Relaxed structures: ZrS2

One point defect at a time was put into ZrS2: S vacancy (site 2 of 3); Zr vacancy (site 1 of 2); S-on-Zr antisite (site 2 of 2). The perfect cell has 36 atoms. Its lattice was held, and the atoms relaxed.

A neutral S vacancy (site 2 of 3) in ZrS2 (C2/m), 36-atom cell, spin-polarized, relaxed in r2SCAN:
35
Lattice="-0.1035 7.4284 5.9507 0.1035 7.4284 -5.9507 -9.4492 -1.8571 -0.0443" pbc="T T T"
S -8.289 7.348 -4.539
S -2.093 7.41 -4.49
Zr -3.128 9.277 -3.052
Zr -2.68 5.576 -2.894
Zr -6.505 3.412 -2.806
Zr -6.488 7.729 -2.768
S -4.196 3.84 -1.81
S -4.186 7.303 -1.767
S -7.247 5.569 -1.648
S -4.09 11.166 -1.639
S -7.275 1.665 -1.404
S -1.057 1.878 -1.376
S -0.819 5.547 -1.403
S -1.033 9.27 -1.4
S -7.293 9.484 -1.404
Zr -9.331 5.654 -0.024
Zr -0.087 11.161 0.011
Zr -0.009 3.624 0.125
S -8.422 3.716 1.369
S -8.426 7.488 1.378
S -8.411 11.162 1.373
S -2.224 11.175 1.44
S -2.159 3.674 1.482
S -5.258 5.575 1.457
S -2.096 7.464 1.477
S -5.389 1.82 1.579
S -5.382 9.305 1.566
Zr -3.131 5.59 2.846
Zr -3.216 9.271 2.873
Zr -6.354 3.836 2.957
Zr -6.335 7.311 2.965
S -4.182 7.416 4.323
S -7.44 5.579 4.393
S -1.111 5.575 4.503
Zr -0.132 7.411 5.928

A neutral S vacancy (site 2 of 3) in ZrS2 (C2/m), 36-atom cell, spin-polarized, relaxed in PBEsol (doubtful: it relaxed to a cell whose proportions differ from the given one's by over 8%):
35
Lattice="-0.1237 7.299 5.8142 0.1237 7.299 -5.8142 -9.3932 -1.8248 -0.0102" pbc="T T T"
S -2.115 7.292 -4.473
S -8.25 7.21 -4.358
Zr -3.121 9.116 -2.995
Zr -2.658 5.476 -2.86
Zr -6.437 3.358 -2.677
Zr -6.435 7.593 -2.645
S -4.141 3.78 -1.711
S -4.14 7.161 -1.683
S -7.16 5.471 -1.491
S -4.031 10.969 -1.536
S -1.017 1.849 -1.418
S -0.753 5.464 -1.445
S -1.016 9.102 -1.413
S -7.171 1.613 -1.261
S -7.195 9.348 -1.26
Zr -9.282 5.554 0.036
Zr -0.079 10.961 0.003
Zr -0.016 3.572 0.104
S -2.26 10.971 1.327
S -8.409 3.642 1.444
S -2.188 3.606 1.389
S -5.271 5.471 1.377
S -2.124 7.332 1.389
S -8.372 10.977 1.414
S -5.407 1.783 1.532
S -8.417 7.373 1.465
S -5.397 9.153 1.512
Zr -3.156 5.492 2.781
Zr -3.234 9.111 2.791
Zr -6.287 3.764 2.931
Zr -6.271 7.187 2.929
S -1.077 5.469 4.316
S -4.146 7.292 4.287
S -7.39 5.481 4.354
Zr -0.165 7.277 5.79

A neutral S vacancy (site 2 of 3) in ZrS2 (C2/m), 36-atom cell, spin-polarized, relaxed in r2SCAN+D3(BJ):
35
Lattice="-0.1072 7.3895 5.8388 0.1072 7.3895 -5.8388 -9.4375 -1.8474 -0.0375" pbc="T T T"
S -2.12 7.367 -4.45
S -8.312 7.308 -4.408
Zr -3.125 9.23 -2.999
Zr -2.697 5.547 -2.843
Zr -6.478 3.397 -2.739
Zr -6.463 7.686 -2.706
S -4.18 3.811 -1.727
S -4.17 7.272 -1.687
S -7.21 5.541 -1.57
S -4.076 11.106 -1.568
S -1.024 1.872 -1.405
S -0.787 5.524 -1.424
S -1.008 9.219 -1.415
S -7.24 1.656 -1.333
S -7.262 9.432 -1.336
Zr -9.32 5.619 -0.008
Zr -0.09 11.099 0.009
Zr -0.013 3.614 0.116
S -8.439 3.694 1.398
S -2.194 3.656 1.402
S -5.264 5.543 1.391
S -2.125 7.422 1.403
S -8.448 7.453 1.412
S -8.421 11.107 1.382
S -2.257 11.122 1.37
S -5.386 1.806 1.52
S -5.382 9.262 1.505
Zr -3.144 5.56 2.79
Zr -3.222 9.22 2.812
Zr -6.332 3.815 2.915
Zr -6.316 7.272 2.916
S -4.174 7.378 4.28
S -7.394 5.549 4.368
S -1.077 5.542 4.361
Zr -0.139 7.373 5.809

A neutral Zr vacancy (site 1 of 2) in ZrS2 (C2/m), 36-atom cell, relaxed in r2SCAN:
{"group": "P-1", "cell": {"a": 9.519, "b": 9.519, "c": 9.63, "alpha": 81.8, "beta": 80.89, "gamma": 77.4}, "sites": [["S", "2i", 0.0302, 0.6664, 0.8918], ["S", "2i", 0.0597, 0.324, 0.4495], ["S", "2i", 0.1086, 0.4626, 0.8169], ["S", "2i", 0.1141, 0.8266, 0.2163], ["S", "2i", 0.1805, 0.9373, 0.5539], ["S", "2i", 0.2343, 0.0669, 0.8685], ["S", "2i", 0.2576, 0.4739, 0.1211], ["S", "2i", 0.3224, 0.5715, 0.4442], ["S", "2i", 0.3531, 0.094, 0.2207], ["S", "2i", 0.3908, 0.6751, 0.7837], ["S", "2i", 0.4506, 0.1736, 0.5509], ["S", "2i", 0.4926, 0.2851, 0.8769], ["Zr", "1e", 0.5, 0.5, 0], ["Zr", "2i", 0.0965, 0.5864, 0.3371], ["Zr", "2i", 0.1796, 0.6864, 0.6515], ["Zr", "2i", 0.2549, 0.2485, 0.007], ["Zr", "2i", 0.3255, 0.8415, 0.3198], ["Zr", "2i", 0.4051, 0.9349, 0.677]]}

A neutral Zr vacancy (site 1 of 2) in ZrS2 (C2/m), 36-atom cell, relaxed in PBEsol:
{"group": "P-1", "cell": {"a": 9.333, "b": 9.333, "c": 9.569, "alpha": 82.14, "beta": 80.71, "gamma": 77.09}, "sites": [["S", "2i", 0.0333, 0.6649, 0.8932], ["S", "2i", 0.0648, 0.3211, 0.4446], ["S", "2i", 0.1049, 0.8328, 0.2193], ["S", "2i", 0.1134, 0.4571, 0.8163], ["S", "2i", 0.1753, 0.9408, 0.5571], ["S", "2i", 0.2343, 0.0644, 0.868], ["S", "2i", 0.25, 0.4829, 0.1158], ["S", "2i", 0.325, 0.5696, 0.4395], ["S", "2i", 0.3453, 0.1032, 0.2295], ["S", "2i", 0.3975, 0.6684, 0.7789], ["S", "2i", 0.4481, 0.1776, 0.5543], ["S", "2i", 0.4997, 0.2768, 0.8815], ["Zr", "1e", 0.5, 0.5, 0], ["Zr", "2i", 0.0917, 0.589, 0.3389], ["Zr", "2i", 0.1804, 0.6841, 0.6499], ["Zr", "2i", 0.2545, 0.2483, 0.0088], ["Zr", "2i", 0.3215, 0.8452, 0.3222], ["Zr", "2i", 0.4071, 0.9321, 0.6741]]}

A neutral Zr vacancy (site 1 of 2) in ZrS2 (C2/m), 36-atom cell, relaxed in r2SCAN+D3(BJ):
{"group": "P-1", "cell": {"a": 9.418, "b": 9.418, "c": 9.617, "alpha": 81.84, "beta": 80.82, "gamma": 76.64}, "sites": [["S", "2i", 0.0318, 0.6669, 0.8919], ["S", "2i", 0.0635, 0.3222, 0.4482], ["S", "2i", 0.1086, 0.8315, 0.2175], ["S", "2i", 0.1119, 0.4604, 0.8162], ["S", "2i", 0.1773, 0.9405, 0.5553], ["S", "2i", 0.2351, 0.0594, 0.8738], ["S", "2i", 0.2544, 0.4772, 0.1188], ["S", "2i", 0.3241, 0.5699, 0.442], ["S", "2i", 0.3474, 0.0995, 0.2273], ["S", "2i", 0.3947, 0.6704, 0.7796], ["S", "2i", 0.4477, 0.1765, 0.5528], ["S", "2i", 0.4979, 0.2778, 0.8826], ["Zr", "1e", 0.5, 0.5, 0], ["Zr", "2i", 0.0941, 0.5882, 0.3369], ["Zr", "2i", 0.1791, 0.6864, 0.6501], ["Zr", "2i", 0.255, 0.2466, 0.0081], ["Zr", "2i", 0.3234, 0.8428, 0.3204], ["Zr", "2i", 0.4058, 0.9339, 0.6762]]}

A neutral S-on-Zr antisite (site 2 of 2) in ZrS2 (C2/m), 36-atom cell, relaxed in r2SCAN:
36
Lattice="-0.1035 7.4284 5.9507 0.1035 7.4284 -5.9507 -9.4492 -1.8571 -0.0443" pbc="T T T"
S -8.289 7.415 -4.641
S -2.046 7.526 -4.55
S -5.135 5.576 -4.307
Zr -2.953 9.274 -3.143
Zr -6.475 3.634 -2.97
Zr -6.475 7.524 -2.956
S -3.604 5.573 -2.851
S -4.141 3.912 -1.666
S -4.134 7.231 -1.659
S -4.046 11.093 -1.606
S -7.217 1.827 -1.475
S -0.971 1.914 -1.464
S -7.272 5.575 -1.542
S -7.271 9.308 -1.478
S -0.93 5.585 -1.396
S -0.977 9.25 -1.43
Zr -9.417 5.515 -0.063
Zr -0.134 0.025 -0.005
Zr -0.016 3.807 -0.036
Zr -0.121 11.08 0.088
S -8.371 7.418 1.349
S -8.455 11.169 1.346
S -8.377 3.709 1.381
S -2.166 11.069 1.422
S -2.11 3.749 1.502
S -2.117 7.386 1.497
S -5.321 1.841 1.62
S -5.286 5.553 1.604
S -5.333 9.315 1.599
Zr -3.07 9.28 2.794
Zr -3.143 5.574 2.992
Zr -6.35 7.389 2.994
Zr -6.335 3.728 3.058
S -4.162 7.48 4.322
S -7.389 5.582 4.423
S -1.026 5.54 4.495

A neutral S-on-Zr antisite (site 2 of 2) in ZrS2 (C2/m), 36-atom cell, relaxed in PBEsol (doubtful: it relaxed to a cell whose proportions differ from the given one's by over 8%):
36
Lattice="-0.1237 7.299 5.8142 0.1237 7.299 -5.8142 -9.3932 -1.8248 -0.0102" pbc="T T T"
S -2.091 7.346 -4.462
S -8.246 7.285 -4.445
S -5.069 5.484 -4.247
Zr -2.994 9.124 -3.064
Zr -6.329 3.592 -2.852
S -3.413 5.48 -2.881
Zr -6.35 7.371 -2.835
S -4.023 3.84 -1.623
S -4.026 7.109 -1.614
S -0.958 1.854 -1.463
S -4.009 10.902 -1.503
S -7.139 1.818 -1.35
S -7.189 5.474 -1.411
S -0.946 5.484 -1.433
S -7.201 9.128 -1.353
S -0.969 9.115 -1.431
Zr -0.128 0.01 0.019
Zr -0.021 3.719 -0.042
Zr -9.381 5.432 -0.038
Zr -0.115 10.911 0.09
S -8.37 3.645 1.422
S -2.137 3.685 1.422
S -8.364 7.287 1.407
S -2.15 7.253 1.41
S -2.22 10.923 1.367
S -8.415 10.977 1.416
S -5.341 1.83 1.543
S -5.306 5.456 1.55
S -5.348 9.127 1.52
Zr -3.125 9.11 2.731
Zr -3.173 5.475 2.902
Zr -6.312 3.657 3.037
Zr -6.321 7.266 2.989
S -1.015 5.445 4.336
S -4.139 7.35 4.292
S -7.353 5.482 4.42

A neutral S-on-Zr antisite (site 2 of 2) in ZrS2 (C2/m), 36-atom cell, relaxed in r2SCAN+D3(BJ):
36
Lattice="-0.1072 7.3895 5.8388 0.1072 7.3895 -5.8388 -9.4375 -1.8474 -0.0375" pbc="T T T"
S -8.314 7.381 -4.503
S -2.068 7.458 -4.484
S -5.116 5.549 -4.256
Zr -2.966 9.222 -3.093
Zr -6.436 3.621 -2.902
Zr -6.443 7.479 -2.888
S -3.579 5.544 -2.796
S -4.118 3.887 -1.6
S -4.114 7.196 -1.595
S -0.943 1.895 -1.478
S -7.227 5.546 -1.461
S -4.036 11.03 -1.539
S -7.181 1.822 -1.403
S -0.917 5.556 -1.426
S -0.954 9.208 -1.444
S -7.238 9.255 -1.406
Zr -9.413 5.487 -0.064
Zr -0.13 0.021 -0.003
Zr -0.022 3.785 -0.045
Zr -0.118 11.028 0.086
S -8.398 3.689 1.399
S -2.147 3.729 1.426
S -2.15 7.347 1.424
S -8.391 7.377 1.373
S -2.189 11.038 1.372
S -8.469 11.11 1.371
S -5.33 1.833 1.55
S -5.293 5.524 1.544
S -5.337 9.262 1.529
Zr -3.083 9.237 2.733
Zr -3.154 5.544 2.933
Zr -6.327 3.707 3.01
Zr -6.339 7.353 2.952
S -4.153 7.445 4.28
S -0.999 5.512 4.364
S -7.346 5.551 4.404
